Relaxed structures: Ge4SiC

In Ge4SiC, one Ge atom in 20 (next to 2 C and 2 Ge) was replaced by Al, Ga or Sb. All runs used one cell of 30 atoms, in which the atoms and the lattice relaxed.

Ge4SiC (I-4m2), relaxed in r2SCAN (our DFT code):
{"group": "I-4m2", "cell": {"a": 3.715, "c": 15.97}, "sites": [["C", "2a", 0, 0, 0], ["Ge", "4e", 0, 0, 0.3393], ["Ge", "4f", 0, 0.5, 0.0668], ["Si", "2d", 0, 0.5, 0.75]]}

Ge4SiC (I-4m2), relaxed in PBEsol (our DFT code):
{"group": "I-4m2", "cell": {"a": 3.707, "c": 15.97}, "sites": [["C", "2a", 0, 0, 0], ["Ge", "4e", 0, 0, 0.3395], ["Ge", "4f", 0, 0.5, 0.066], ["Si", "2d", 0, 0.5, 0.75]]}

Ge4SiC (I-4m2), relaxed in r2SCAN+D3(BJ) (our DFT code):
{"group": "I-4m2", "cell": {"a": 3.701, "c": 15.912}, "sites": [["C", "2a", 0, 0, 0], ["Ge", "4e", 0, 0, 0.3393], ["Ge", "4f", 0, 0.5, 0.0668], ["Si", "2d", 0, 0.5, 0.75]]}

Ge4SiC (I-4m2), relaxed in HSE06 (our DFT code):
{"group": "I-4m2", "cell": {"a": 3.711, "c": 15.986}, "sites": [["C", "2a", 0, 0, 0], ["Ge", "4e", 0, 0, 0.3394], ["Ge", "4f", 0, 0.5, 0.0663], ["Si", "2d", 0, 0.5, 0.75]]}

Ge4SiC (I-4m2), relaxed in HISS (our DFT code):
{"group": "I-4m2", "cell": {"a": 3.685, "c": 15.889}, "sites": [["C", "2a", 0, 0, 0], ["Ge", "4e", 0, 0, 0.3395], ["Ge", "4f", 0, 0.5, 0.0665], ["Si", "2d", 0, 0.5, 0.75]]}

Ge4SiC (I-4m2), relaxed in LDA (CP2K):
{"group": "I-4m2", "cell": {"a": 3.657, "c": 15.762}, "sites": [["C", "2a", 0, 0, 0], ["Ge", "4e", 0, 0, 0.3398], ["Ge", "4f", 0, 0.5, 0.0666], ["Si", "2d", 0, 0.5, 0.75]]}

Al substituting for Ge (next to 2 C and 2 Ge) in Ge4SiC (I-4m2), 1 in 20, relaxed in r2SCAN (our DFT code):
30
Lattice="7.4381 -3.6638 0 -3.7182 -7.326 0 5.5782 1.8311 -8.0638" pbc="T T T"
Ge 5.579 -7.327 -6.989
Ge 9.274 -7.318 -6.995
Ge 5.598 -3.65 -6.987
Ge 9.278 -3.677 -6.987
Ge 5.602 -0.009 -6.995
Ge 3.721 -7.318 -5.472
Ge 7.437 -7.336 -5.472
Ge 3.713 -3.657 -5.504
Ge 7.438 -3.664 -5.466
Ge 3.725 -0.007 -5.504
Si -0.013 -5.512 -4.03
Si 3.733 -5.478 -4.03
Si 7.431 -5.495 -4.02
Si 3.719 -1.832 -4.035
Si 7.445 -1.833 -4.02
Ge 5.58 -9.083 -2.614
Ge 5.578 -5.571 -2.614
Ge 1.86 -5.495 -2.62
Ge 1.861 -1.828 -2.609
Ge 5.577 -1.836 -2.609
Ge -1.86 -7.296 -1.079
Ge 1.86 -7.325 -1.05
Ge 1.86 -3.665 -1.05
Ge 5.58 -3.694 -1.079
Al 5.579 -7.327 -0.918
C -0.007 -7.318 -0.009
C 3.67 -7.328 -0.009
C 0.05 -3.662 -0.009
C 3.727 -3.671 -0.009
C 7.438 -3.664 -0.013

Al substituting for Ge (next to 2 C and 2 Ge) in Ge4SiC (I-4m2), 1 in 20, relaxed in PBEsol (our DFT code):
30
Lattice="7.428 -3.6461 0 -3.7125 -7.2892 0 5.5703 1.8215 -8.0733" pbc="T T T"
Ge 5.572 -7.291 -7.012
Ge 9.257 -7.286 -7.016
Ge 9.261 -3.659 -7.006
Ge 5.595 -3.633 -7.006
Ge 5.599 -0.006 -7.016
Ge 3.718 -7.28 -5.484
Ge 7.426 -7.301 -5.484
Ge 3.707 -3.637 -5.522
Ge 7.428 -3.646 -5.472
Ge 3.721 -0.009 -5.522
Si -0.015 -5.488 -4.036
Si 7.423 -5.471 -4.021
Si 3.731 -5.448 -4.036
Si 3.714 -1.823 -4.042
Si 7.433 -1.821 -4.021
Ge 5.573 -9.016 -2.613
Ge 5.57 -5.565 -2.613
Ge 1.858 -5.468 -2.627
Ge 1.861 -1.815 -2.61
Ge 5.567 -1.832 -2.61
Ge -1.858 -7.25 -1.068
Ge 5.573 -3.685 -1.068
Ge 1.85 -7.289 -1.041
Ge 1.865 -3.646 -1.041
Al 5.572 -7.291 -0.88
C -0.008 -7.28 -0.011
C 3.653 -7.292 -0.004
C 3.724 -3.655 -0.011
C 0.062 -3.643 -0.004
C 7.428 -3.646 -0.016

Al substituting for Ge (next to 2 C and 2 Ge) in Ge4SiC (I-4m2), 1 in 20, relaxed in HSE06 (our DFT code):
30
Lattice="7.4333 -3.6523 0 -3.7163 -7.3038 0 5.5748 1.8258 -8.0835" pbc="T T T"
Ge 5.575 -7.304 -7.016
Ge 9.266 -7.297 -7.021
Ge 9.271 -3.665 -7.012
Ge 5.596 -3.639 -7.012
Ge 5.601 -0.007 -7.021
Ge 3.718 -7.295 -5.491
Ge 7.432 -7.313 -5.491
Ge 7.433 -3.652 -5.482
Ge 3.711 -3.645 -5.523
Ge 3.723 -0.008 -5.523
Si -0.012 -5.495 -4.041
Si 3.73 -5.461 -4.041
Si 7.429 -5.479 -4.029
Si 3.717 -1.826 -4.045
Si 7.437 -1.825 -4.029
Ge 5.576 -9.043 -2.624
Ge 5.575 -5.565 -2.624
Ge 1.859 -5.478 -2.627
Ge 1.862 -1.817 -2.615
Ge 5.572 -1.835 -2.615
Ge -1.861 -7.267 -1.07
Ge 5.578 -3.689 -1.07
Ge 1.852 -7.304 -1.044
Ge 1.865 -3.652 -1.044
Al 5.575 -7.304 -0.898
C -0.01 -7.295 -0.009
C 3.657 -7.306 -0.002
C 3.727 -3.661 -0.009
C 7.433 -3.652 -0.013
C 0.06 -3.65 -0.002

Al substituting for Ge (next to 2 C and 2 Ge) in Ge4SiC (I-4m2), 1 in 20, relaxed in LDA (CP2K):
30
Lattice="7.3321 -3.603 0 -3.6649 -7.2035 0 5.4985 1.8003 -7.964" pbc="T T T"
Ge 5.5 -7.205 -6.907
Ge 9.139 -7.2 -6.912
Ge 5.521 -3.592 -6.902
Ge 9.143 -3.614 -6.902
Ge 5.525 -0.006 -6.912
Ge 3.669 -7.195 -5.414
Ge 7.331 -7.215 -5.414
Ge 3.659 -3.595 -5.449
Ge 7.332 -3.603 -5.405
Ge 3.673 -0.008 -5.449
Si -0.014 -5.422 -3.982
Si 3.681 -5.384 -3.982
Si 7.328 -5.405 -3.969
Si 3.666 -1.801 -3.987
Si 7.336 -1.801 -3.969
Ge 5.5 -8.92 -2.577
Ge 5.499 -5.49 -2.577
Ge 1.834 -5.403 -2.586
Ge 1.837 -1.795 -2.57
Ge 5.495 -1.808 -2.57
Ge -1.835 -7.169 -1.062
Ge 5.502 -3.637 -1.062
Ge 1.825 -7.203 -1.036
Ge 1.842 -3.604 -1.036
Al 5.5 -7.205 -0.884
C -0.009 -7.195 -0.01
C 3.603 -7.206 -0.001
C 0.064 -3.601 -0.001
C 3.677 -3.611 -0.01
C 7.332 -3.603 -0.014

Ga substituting for Ge (next to 2 C and 2 Ge) in Ge4SiC (I-4m2), 1 in 20, relaxed in r2SCAN (our DFT code):
30
Lattice="7.4412 -3.6661 0 -3.7194 -7.3296 0 5.5803 1.8318 -8.0634" pbc="T T T"
C 9.24 -5.5 -8.057
C 5.642 -1.832 -8.057
Ge 5.582 -7.331 -6.987
Ge 9.279 -7.317 -6.993
Ge 9.284 -3.684 -6.986
Ge 5.598 -3.648 -6.986
Ge 5.603 -0.015 -6.993
Ge 3.723 -7.321 -5.471
Ge 7.44 -7.34 -5.471
Ge 3.714 -3.655 -5.503
Ge 7.441 -3.666 -5.467
Ge 3.727 -0.012 -5.503
Si -0.011 -5.517 -4.032
Si 3.733 -5.479 -4.032
Si 7.437 -5.498 -4.02
Si 3.721 -1.833 -4.031
Si 7.446 -1.834 -4.02
Ge 5.582 -9.116 -2.614
Ge 1.861 -5.498 -2.619
Ge 5.581 -5.546 -2.614
Ge 1.862 -1.833 -2.606
Ge 5.579 -1.833 -2.606
Ge -1.863 -7.307 -1.073
Ge 1.855 -7.327 -1.05
Ge 1.867 -3.669 -1.05
Ge 5.585 -3.689 -1.073
Ga 5.582 -7.331 -0.985
C -0.01 -7.321 -0.006
C 3.732 -3.675 -0.006
C 7.441 -3.666 -0.008

Ga substituting for Ge (next to 2 C and 2 Ge) in Ge4SiC (I-4m2), 1 in 20, relaxed in PBEsol (our DFT code):
30
Lattice="7.4271 -3.6501 0 -3.712 -7.2969 0 5.5696 1.8234 -8.0741" pbc="T T T"
C 9.221 -5.476 -8.066
C 5.633 -1.824 -8.066
Ge 5.571 -7.299 -7.01
Ge 9.26 -7.289 -7.015
Ge 9.264 -3.666 -7.006
Ge 5.59 -3.634 -7.006
Ge 5.594 -0.011 -7.015
Ge 3.717 -7.288 -5.483
Ge 7.426 -7.31 -5.483
Ge 7.427 -3.65 -5.476
Ge 3.707 -3.638 -5.519
Ge 3.72 -0.012 -5.519
Si -0.014 -5.495 -4.037
Si 3.729 -5.452 -4.037
Si 7.423 -5.476 -4.024
Si 3.714 -1.825 -4.038
Si 7.431 -1.824 -4.024
Ge 5.572 -9.06 -2.613
Ge 1.858 -5.474 -2.625
Ge 5.571 -5.537 -2.613
Ge 1.86 -1.822 -2.607
Ge 5.567 -1.828 -2.607
Ge -1.859 -7.269 -1.063
Ge 5.575 -3.678 -1.063
Ge 1.848 -7.294 -1.04
Ga 5.571 -7.299 -0.953
Ge 1.867 -3.653 -1.04
C -0.01 -7.287 -0.007
C 3.725 -3.66 -0.007
C 7.427 -3.65 -0.01

Ga substituting for Ge (next to 2 C and 2 Ge) in Ge4SiC (I-4m2), 1 in 20, relaxed in HSE06 (our DFT code):
30
Lattice="7.4403 -3.6531 0 -3.7199 -7.3056 0 5.5801 1.8263 -8.0844" pbc="T T T"
C 9.229 -5.481 -8.072
C 5.652 -1.825 -8.072
Ge 5.58 -7.306 -7.014
Ge 9.275 -7.294 -7.019
Ge 9.281 -3.67 -7.01
Ge 5.599 -3.637 -7.01
Ge 5.605 -0.012 -7.019
Ge 3.722 -7.296 -5.492
Ge 7.439 -7.316 -5.492
Ge 7.44 -3.653 -5.484
Ge 3.713 -3.641 -5.524
Ge 3.727 -0.012 -5.524
Si -0.01 -5.499 -4.044
Si 3.731 -5.46 -4.044
Si 7.44 -5.481 -4.031
Si 3.72 -1.827 -4.041
Si 7.441 -1.825 -4.031
Ge 5.58 -9.077 -2.629
Ge 1.86 -5.479 -2.627
Ge 5.581 -5.534 -2.629
Ge 1.863 -1.824 -2.613
Ge 5.577 -1.829 -2.613
Ge -1.865 -7.277 -1.064
Ge 5.586 -3.681 -1.064
Ge 1.848 -7.302 -1.041
Ga 5.58 -7.306 -0.962
Ge 1.873 -3.656 -1.041
C -0.014 -7.295 -0.005
C 3.734 -3.663 -0.005
C 7.44 -3.653 -0.008

Ga substituting for Ge (next to 2 C and 2 Ge) in Ge4SiC (I-4m2), 1 in 20, relaxed in LDA (CP2K):
30
Lattice="7.3353 -3.6046 0 -3.6664 -7.2065 0 5.5009 1.801 -7.9643" pbc="T T T"
C 9.099 -5.407 -7.952
C 5.572 -1.802 -7.952
Ge 5.502 -7.208 -6.905
Ge 9.145 -7.198 -6.91
Ge 5.52 -3.59 -6.901
Ge 9.151 -3.62 -6.901
Ge 5.525 -0.011 -6.91
Ge 3.67 -7.197 -5.414
Ge 7.334 -7.219 -5.414
Ge 3.66 -3.592 -5.448
Ge 7.335 -3.605 -5.408
Ge 3.675 -0.012 -5.448
Si -0.012 -5.426 -3.983
Si 3.681 -5.385 -3.983
Si 7.334 -5.407 -3.971
Si 3.668 -1.802 -3.982
Si 7.337 -1.802 -3.971
Ge 5.502 -8.955 -2.579
Ge 5.503 -5.461 -2.579
Ge 1.834 -5.406 -2.585
Ge 1.837 -1.8 -2.568
Ge 5.498 -1.804 -2.568
Ge -1.838 -7.18 -1.056
Ge 5.507 -3.631 -1.056
Ge 1.821 -7.203 -1.034
Ge 1.848 -3.608 -1.034
Ga 5.502 -7.208 -0.949
C -0.012 -7.197 -0.007
C 3.681 -3.614 -0.007
C 7.335 -3.605 -0.009

Sb substituting for Ge (next to 2 C and 2 Ge) in Ge4SiC (I-4m2), 1 in 20, relaxed in r2SCAN (our DFT code):
30
Lattice="7.5901 -3.7134 0 -3.7939 -7.4259 0 5.692 1.8562 -7.9843" pbc="T T T"
C 9.222 -5.562 -7.941
C 5.958 -1.865 -7.941
Ge 5.693 -7.426 -6.917
Ge 9.432 -7.423 -6.909
Ge 5.729 -3.721 -6.898
Ge 9.451 -3.706 -6.898
Ge 5.748 -0.003 -6.909
Ge 3.78 -3.678 -5.474
Ge 3.81 -0.036 -5.474
Ge 3.818 -7.419 -5.418
Ge 7.568 -7.434 -5.418
Ge 7.59 -3.713 -5.392
Si 0.02 -5.595 -4.024
Si 7.635 -5.583 -3.979
Si 3.776 -5.545 -4.024
Si 3.795 -1.857 -3.99
Si 7.545 -1.843 -3.979
Ge 5.691 -9.383 -2.659
Ge 5.695 -5.47 -2.659
Ge 1.898 -5.57 -2.583
Ge 1.922 -1.873 -2.554
Ge 5.668 -1.84 -2.554
Ge -1.924 -7.437 -1.041
Ge 1.774 -7.412 -1.047
Sb 5.693 -7.426 -0.988
Ge 2.022 -3.728 -1.047
Ge 5.72 -3.702 -1.041
C -0.065 -7.417 -0.004
C 3.861 -3.722 -0.004
C 7.59 -3.713 -0.005

Sb substituting for Ge (next to 2 C and 2 Ge) in Ge4SiC (I-4m2), 1 in 20, relaxed in PBEsol (our DFT code):
30
Lattice="7.6404 -3.6583 0 -3.816 -7.3094 0 5.7282 1.8255 -7.9901" pbc="T T T"
C 9.17 -5.477 -7.962
C 6.111 -1.839 -7.962
Ge 5.732 -7.313 -6.934
Ge 9.467 -7.293 -6.943
Ge 9.491 -3.678 -6.92
Ge 5.79 -3.639 -6.92
Ge 5.814 -0.023 -6.943
Ge 3.801 -3.604 -5.532
Ge 3.84 -0.054 -5.532
Ge 3.851 -7.301 -5.434
Ge 7.614 -7.325 -5.434
Ge 7.64 -3.658 -5.385
Si 0.009 -5.528 -4.028
Si 7.68 -5.512 -3.954
Si 3.815 -5.44 -4.028
Si 3.82 -1.829 -3.995
Si 7.601 -1.805 -3.954
Ge 5.736 -9.189 -2.648
Ge 1.912 -5.484 -2.617
Ge 5.729 -5.437 -2.648
Ge 1.945 -1.848 -2.57
Ge 5.696 -1.81 -2.57
Ge -1.949 -7.304 -1.021
Ge 1.728 -7.291 -1.013
Ge 2.096 -3.677 -1.013
Ge 5.773 -3.664 -1.021
Sb 5.732 -7.313 -0.838
C -0.101 -7.296 -0.01
C 3.926 -3.672 -0.01
C 7.64 -3.658 -0.016

Sb substituting for Ge (next to 2 C and 2 Ge) in Ge4SiC (I-4m2), 1 in 20, relaxed in r2SCAN+D3(BJ) (our DFT code):
30
Lattice="7.5624 -3.6977 0 -3.7799 -7.3943 0 5.6712 1.8483 -7.9517" pbc="T T T"
C 9.182 -5.538 -7.909
C 5.943 -1.857 -7.909
Ge 5.672 -7.395 -6.891
Ge 9.396 -7.391 -6.883
Ge 5.709 -3.704 -6.871
Ge 9.416 -3.691 -6.871
Ge 5.729 -0.004 -6.883
Ge 3.765 -3.661 -5.455
Ge 3.797 -0.037 -5.455
Ge 3.806 -7.387 -5.396
Ge 7.539 -7.402 -5.396
Ge 7.562 -3.698 -5.368
Si 0.019 -5.572 -4.008
Si 7.608 -5.561 -3.961
Si 3.763 -5.52 -4.008
Si 3.781 -1.849 -3.974
Si 7.517 -1.834 -3.961
Ge 5.671 -9.341 -2.647
Ge 1.891 -5.546 -2.575
Ge 5.674 -5.449 -2.647
Ge 1.916 -1.865 -2.543
Ge 5.646 -1.832 -2.543
Ge -1.918 -7.404 -1.036
Ge 1.763 -7.379 -1.042
Sb 5.672 -7.395 -0.977
Ge 2.02 -3.713 -1.042
Ge 5.7 -3.688 -1.036
C -0.067 -7.385 -0.004
C 3.85 -3.707 -0.004
C 7.562 -3.698 -0.005

Sb substituting for Ge (next to 2 C and 2 Ge) in Ge4SiC (I-4m2), 1 in 20, relaxed in HSE06 (our DFT code):
30
Lattice="7.577 -3.7091 0 -3.7871 -7.4168 0 5.6821 1.8538 -7.9912" pbc="T T T"
C 9.227 -5.556 -7.951
C 5.927 -1.863 -7.951
Ge 5.683 -7.418 -6.933
Ge 9.42 -7.416 -6.923
Ge 5.716 -3.718 -6.913
Ge 9.438 -3.7 -6.913
Ge 5.734 -0.002 -6.923
Ge 3.774 -3.674 -5.479
Ge 3.803 -0.035 -5.479
Ge 3.811 -7.411 -5.426
Ge 7.556 -7.424 -5.426
Ge 7.577 -3.709 -5.401
Si 0.02 -5.586 -4.026
Si 7.623 -5.577 -3.983
Si 3.77 -5.54 -4.026
Si 3.789 -1.855 -3.992
Si 7.531 -1.841 -3.983
Ge 5.681 -9.372 -2.657
Ge 5.686 -5.463 -2.657
Ge 1.895 -5.563 -2.581
Ge 1.919 -1.87 -2.552
Ge 5.658 -1.839 -2.552
Ge -1.921 -7.427 -1.033
Ge 1.774 -7.403 -1.041
Sb 5.683 -7.418 -0.988
Ge 2.016 -3.723 -1.041
Ge 5.711 -3.699 -1.033
C -0.065 -7.409 -0.003
C 3.855 -3.717 -0.003
C 7.577 -3.709 -0.003

Sb substituting for Ge (next to 2 C and 2 Ge) in Ge4SiC (I-4m2), 1 in 20, relaxed in HISS (our DFT code):
30
Lattice="7.5253 -3.6842 0 -3.7618 -7.3678 0 5.6436 1.8418 -7.9399" pbc="T T T"
C 9.165 -5.519 -7.9
C 5.886 -1.85 -7.9
Ge 5.644 -7.368 -6.885
Ge 9.355 -7.367 -6.876
Ge 5.677 -3.693 -6.866
Ge 9.374 -3.675 -6.866
Ge 5.695 -0.002 -6.876
Ge 3.785 -7.362 -5.392
Ge 7.504 -7.374 -5.392
Ge 3.748 -3.651 -5.444
Ge 7.525 -3.684 -5.369
Ge 3.777 -0.033 -5.444
Si 0.018 -5.548 -3.999
Si 3.745 -5.504 -3.999
Si 7.57 -5.539 -3.959
Si 3.763 -1.842 -3.968
Si 7.481 -1.829 -3.959
Ge 5.641 -9.309 -2.636
Ge 1.882 -5.526 -2.563
Ge 5.648 -5.427 -2.636
Ge 1.906 -1.858 -2.536
Ge 5.62 -1.826 -2.536
Ge -1.908 -7.379 -1.031
Ge 1.762 -7.354 -1.038
Sb 5.644 -7.368 -0.984
Ge 2.002 -3.698 -1.038
Ge 5.671 -3.673 -1.031
C -0.064 -7.36 -0.003
C 3.828 -3.692 -0.003
C 7.525 -3.684 -0.004

Sb substituting for Ge (next to 2 C and 2 Ge) in Ge4SiC (I-4m2), 1 in 20, relaxed in LDA (CP2K):
30
Lattice="7.495 -3.6473 0 -3.7464 -7.2939 0 5.6207 1.8233 -7.8702" pbc="T T T"
C 9.044 -5.462 -7.816
C 5.946 -1.833 -7.816
Ge 5.622 -7.294 -6.822
Ge 9.299 -7.282 -6.819
Ge 9.321 -3.652 -6.803
Ge 5.668 -3.643 -6.803
Ge 5.691 -0.012 -6.819
Ge 3.729 -3.599 -5.424
Ge 3.765 -0.048 -5.424
Ge 3.774 -7.285 -5.348
Ge 7.469 -7.303 -5.348
Ge 7.495 -3.647 -5.312
Si 0.017 -5.505 -3.975
Si 3.732 -5.436 -3.975
Si 7.542 -5.49 -3.913
Si 3.747 -1.824 -3.933
Si 7.448 -1.805 -3.913
Ge 5.621 -9.213 -2.616
Ge 1.874 -5.471 -2.551
Ge 5.622 -5.376 -2.616
Ge 1.903 -1.841 -2.509
Ge 5.592 -1.807 -2.509
Ge -1.905 -7.3 -1.021
Ge 1.729 -7.276 -1.028
Ge 2.02 -3.665 -1.028
Ge 5.653 -3.642 -1.021
Sb 5.622 -7.294 -0.938
C -0.076 -7.28 -0.005
C 3.825 -3.661 -0.005
C 7.495 -3.647 -0.008
